Relaxed structures: NaCa2Ta3O10

In NaCa2Ta3O10, every Ca atom was replaced by Mg, Zn, Sr or Ba. Each began in the structure of NaCa2Ta3O10, and the atoms and the lattice relaxed within its symmetry.

NaSr2Ta3O10 (P4/mmm), held on the lattice of NaCa2Ta3O10, relaxed in PBE:
{"group": "P4/mmm", "cell": {"a": 3.92, "c": 15.096}, "sites": [["Na", "1d", 0.5, 0.5, 0.5], ["O", "2f", 0, 0.5, 0], ["O", "2g", 0, 0, 0.1305], ["O", "2g", 0, 0, 0.41], ["O", "4i", 0, 0.5, 0.264], ["Sr", "2h", 0.5, 0.5, 0.1493], ["Ta", "1a", 0, 0, 0], ["Ta", "2g", 0, 0, 0.2919]]}
